Relaxed structures: Li4CuFeCl8

The amount of Se in Li4CuFeCl8 was varied, by putting it in place of one Cl atom (next to 1 Fe and 4 Li) in cells of 28 and 14 atoms. In each cell the atoms and the lattice relaxed.

Se substituting for Cl (next to 1 Fe and 4 Li) in Li4CuFeCl8 (C2/m), 12.5% Se, spin-polarized, relaxed in PBEsol:
14
Lattice="0 -5.1334 0 5.533 2.5667 -0.1182 0.8765 -2.5667 9.1051" pbc="T T T"
Fe 0.112 -2.567 0.038
Se 2.103 -2.567 1.046
Li 2.156 0 1.098
Cl 4.501 0 1.929
Cl 1.189 -5.133 3.531
Li 0.98 -2.567 3.512
Cu 3.151 -5.133 4.533
Cl 3.175 -2.567 4.503
Cl 5.156 0 5.472
Li 5.341 -2.567 5.553
Cl 1.929 -5.133 7.018
Li 4.256 -5.133 7.774
Cl 4.426 -2.567 7.947
Cl 6.391 0 8.954
